Relaxed structures: AgCu2SnSe4

In AgCu2SnSe4, every Sn atom was replaced by Ti, Zr, Hf or Pb. Each began in the structure of AgCu2SnSe4, and the atoms and the lattice relaxed within its symmetry.

AgCu2SnSe4 (I-42m), relaxed in r2SCAN (VASP):
{"group": "I-42m", "cell": {"a": 5.794, "c": 11.386}, "sites": [["Ag", "2a", 0, 0, 0], ["Cu", "4d", 0, 0.5, 0.25], ["Se", "8i", 0.2479, 0.2479, 0.6394], ["Sn", "2b", 0, 0, 0.5]]}

AgCu2SnSe4 (I-42m), relaxed in PBEsol (VASP):
{"group": "I-42m", "cell": {"a": 5.728, "c": 11.369}, "sites": [["Ag", "2a", 0, 0, 0], ["Cu", "4d", 0, 0.5, 0.25], ["Se", "8i", 0.2484, 0.2484, 0.1402], ["Sn", "2b", 0, 0, 0.5]]}

AgCu2TiSe4 (I-42m), relaxed in PBEsol (VASP):
{"group": "I-42m", "cell": {"a": 5.569, "c": 11.435}, "sites": [["Ag", "2a", 0, 0, 0], ["Cu", "4d", 0, 0.5, 0.25], ["Se", "8i", 0.2353, 0.2353, 0.6337], ["Ti", "2b", 0, 0, 0.5]]}

AgCu2ZrSe4 (I-42m), relaxed in PBEsol (VASP):
{"group": "I-42m", "cell": {"a": 5.54, "c": 12.072}, "sites": [["Ag", "2a", 0, 0, 0], ["Cu", "4d", 0, 0.5, 0.25], ["Se", "8i", 0.2463, 0.2463, 0.638], ["Zr", "2b", 0, 0, 0.5]]}

AgCu2HfSe4 (I-42m), relaxed in PBEsol (VASP):
{"group": "I-42m", "cell": {"a": 5.598, "c": 11.798}, "sites": [["Ag", "2a", 0, 0, 0], ["Cu", "4d", 0, 0.5, 0.25], ["Hf", "2b", 0, 0, 0.5], ["Se", "8i", 0.2443, 0.2443, 0.6371]]}

AgCu2PbSe4 (I-42m), relaxed in PBEsol (VASP):
{"group": "I-42m", "cell": {"a": 5.738, "c": 11.656}, "sites": [["Ag", "2a", 0, 0, 0], ["Cu", "4d", 0, 0.5, 0.25], ["Pb", "2b", 0, 0, 0.5], ["Se", "8i", 0.2382, 0.2382, 0.1446]]}

AgCu2TiSe4 (I-42m), held on the lattice of AgCu2SnSe4, relaxed in r2SCAN (VASP):
{"group": "I-42m", "cell": {"a": 5.794, "c": 11.388}, "sites": [["Ag", "2a", 0, 0, 0], ["Cu", "4d", 0, 0.5, 0.25], ["Se", "8i", 0.2321, 0.2321, 0.6328], ["Ti", "2b", 0, 0, 0.5]]}

AgCu2TiSe4 (I-42m), held on the lattice of AgCu2SnSe4, relaxed in PBEsol (VASP):
{"group": "I-42m", "cell": {"a": 5.728, "c": 11.369}, "sites": [["Ag", "2a", 0, 0, 0], ["Cu", "4d", 0, 0.5, 0.25], ["Se", "8i", 0.234, 0.234, 0.633], ["Ti", "2b", 0, 0, 0.5]]}
